Relaxed structures: SnGeSi4

A uniaxial stress strained SnGeSi4 along [100]. Positive strain is tensile. Indices refer to the conventional cell of the ordered crystal (Cm). The atoms and the rest of the lattice relaxed, so that the only stress is the imposed one.

SnGeSi4 (Cm), +0.8% uniaxial strain along [100], relaxed in r2SCAN (VASP):
{"group": "Cm", "cell": {"a": 11.225, "b": 3.978, "c": 13.234, "beta": 91.6}, "sites": [["Ge", "2a", 0.0326, 0, 0.1004], ["Ge", "2a", 0.0676, 0.5, 0.6507], ["Si", "2a", 0.0271, 0, 0.401], ["Si", "2a", 0.2379, 0, 0.4222], ["Si", "2a", 0.2456, 0, 0.0648], ["Si", "2a", 0.2593, 0.5, 0.9636], ["Si", "2a", 0.4269, 0, 0.3398], ["Si", "2a", 0.4313, 0, 0.1618], ["Si", "2a", 0.4605, 0.5, 0.9255], ["Si", "2a", 0.4844, 0.5, 0.5766], ["Sn", "2a", 0.0663, 0.5, 0.8487], ["Sn", "2a", 0.2605, 0.5, 0.5448]]}

SnGeSi4 (Cm), +0.8% uniaxial strain along [100], relaxed in PBEsol (GPAW):
{"group": "Cm", "cell": {"a": 11.199, "b": 3.977, "c": 13.212, "beta": 91.59}, "sites": [["Ge", "2a", 0.0336, 0, 0.1013], ["Ge", "2a", 0.067, 0.5, 0.6512], ["Si", "2a", 0.0265, 0, 0.4003], ["Si", "2a", 0.2374, 0, 0.4216], ["Si", "2a", 0.2465, 0, 0.0647], ["Si", "2a", 0.2594, 0.5, 0.9637], ["Si", "2a", 0.4264, 0, 0.3398], ["Si", "2a", 0.4317, 0, 0.1616], ["Si", "2a", 0.4613, 0.5, 0.9259], ["Si", "2a", 0.4838, 0.5, 0.5759], ["Sn", "2a", 0.0667, 0.5, 0.8491], ["Sn", "2a", 0.2595, 0.5, 0.5448]]}

SnGeSi4 (Cm), +1.6% uniaxial strain along [100], relaxed in r2SCAN (VASP):
{"group": "Cm", "cell": {"a": 11.315, "b": 3.973, "c": 13.212, "beta": 91.59}, "sites": [["Ge", "2a", 0.0323, 0, 0.1003], ["Ge", "2a", 0.0682, 0.5, 0.6505], ["Si", "2a", 0.0273, 0, 0.401], ["Si", "2a", 0.2378, 0, 0.4221], ["Si", "2a", 0.2453, 0, 0.065], ["Si", "2a", 0.2595, 0.5, 0.9633], ["Si", "2a", 0.4267, 0, 0.3401], ["Si", "2a", 0.4309, 0, 0.1617], ["Si", "2a", 0.4601, 0.5, 0.9253], ["Si", "2a", 0.4843, 0.5, 0.5766], ["Sn", "2a", 0.0666, 0.5, 0.8489], ["Sn", "2a", 0.2611, 0.5, 0.5451]]}

SnGeSi4 (Cm), +1.6% uniaxial strain along [100], relaxed in PBEsol (GPAW):
{"group": "Cm", "cell": {"a": 11.287, "b": 3.971, "c": 13.187, "beta": 91.58}, "sites": [["Ge", "2a", 0.0334, 0, 0.1012], ["Ge", "2a", 0.0677, 0.5, 0.651], ["Si", "2a", 0.0268, 0, 0.4002], ["Si", "2a", 0.2373, 0, 0.4215], ["Si", "2a", 0.2462, 0, 0.0649], ["Si", "2a", 0.2596, 0.5, 0.9634], ["Si", "2a", 0.4261, 0, 0.3401], ["Si", "2a", 0.4312, 0, 0.1615], ["Si", "2a", 0.4608, 0.5, 0.9257], ["Si", "2a", 0.4838, 0.5, 0.5759], ["Sn", "2a", 0.067, 0.5, 0.8494], ["Sn", "2a", 0.2601, 0.5, 0.5451]]}

SnGeSi4 (Cm), +2.4% uniaxial strain along [100], relaxed in r2SCAN (VASP):
{"group": "Cm", "cell": {"a": 11.404, "b": 3.969, "c": 13.192, "beta": 91.58}, "sites": [["Ge", "2a", 0.032, 0, 0.1001], ["Ge", "2a", 0.0687, 0.5, 0.6503], ["Si", "2a", 0.0274, 0, 0.401], ["Si", "2a", 0.2377, 0, 0.422], ["Si", "2a", 0.245, 0, 0.0651], ["Si", "2a", 0.2598, 0.5, 0.9631], ["Si", "2a", 0.4265, 0, 0.3403], ["Si", "2a", 0.4304, 0, 0.1615], ["Si", "2a", 0.4598, 0.5, 0.9251], ["Si", "2a", 0.4843, 0.5, 0.5767], ["Sn", "2a", 0.0668, 0.5, 0.8492], ["Sn", "2a", 0.2616, 0.5, 0.5455]]}

SnGeSi4 (Cm), +2.4% uniaxial strain along [100], relaxed in PBEsol (GPAW):
{"group": "Cm", "cell": {"a": 11.376, "b": 3.966, "c": 13.165, "beta": 91.58}, "sites": [["Ge", "2a", 0.0331, 0, 0.101], ["Ge", "2a", 0.0685, 0.5, 0.6508], ["Si", "2a", 0.0271, 0, 0.4001], ["Si", "2a", 0.2373, 0, 0.4214], ["Si", "2a", 0.2457, 0, 0.0652], ["Si", "2a", 0.2596, 0.5, 0.9632], ["Si", "2a", 0.4259, 0, 0.3403], ["Si", "2a", 0.4306, 0, 0.1613], ["Si", "2a", 0.4603, 0.5, 0.9255], ["Si", "2a", 0.484, 0.5, 0.576], ["Sn", "2a", 0.0671, 0.5, 0.8497], ["Sn", "2a", 0.2608, 0.5, 0.5455]]}

SnGeSi4 (Cm), +2.4% uniaxial strain along [100], other dimensions held, relaxed in r2SCAN (VASP):
{"group": "Cm", "cell": {"a": 11.404, "b": 3.983, "c": 13.261, "beta": 91.62}, "sites": [["Ge", "2a", 0.032, 0, 0.1], ["Ge", "2a", 0.0686, 0.5, 0.6503], ["Si", "2a", 0.0273, 0, 0.4013], ["Si", "2a", 0.2378, 0, 0.4223], ["Si", "2a", 0.2452, 0, 0.0649], ["Si", "2a", 0.2598, 0.5, 0.9633], ["Si", "2a", 0.4266, 0, 0.3402], ["Si", "2a", 0.4306, 0, 0.1616], ["Si", "2a", 0.46, 0.5, 0.9254], ["Si", "2a", 0.4843, 0.5, 0.5765], ["Sn", "2a", 0.0665, 0.5, 0.8492], ["Sn", "2a", 0.2614, 0.5, 0.5451]]}

SnGeSi4 (Cm), +2.4% uniaxial strain along [100], other dimensions held, relaxed in PBEsol (GPAW):
{"group": "Cm", "cell": {"a": 11.376, "b": 3.984, "c": 13.242, "beta": 91.73}, "sites": [["Ge", "2a", 0.033, 0, 0.1008], ["Ge", "2a", 0.0686, 0.5, 0.6508], ["Si", "2a", 0.0269, 0, 0.4005], ["Si", "2a", 0.2374, 0, 0.4218], ["Si", "2a", 0.2459, 0, 0.0648], ["Si", "2a", 0.2594, 0.5, 0.9635], ["Si", "2a", 0.426, 0, 0.3402], ["Si", "2a", 0.4309, 0, 0.1614], ["Si", "2a", 0.4602, 0.5, 0.9257], ["Si", "2a", 0.4843, 0.5, 0.5758], ["Sn", "2a", 0.0665, 0.5, 0.8496], ["Sn", "2a", 0.2608, 0.5, 0.5451]]}
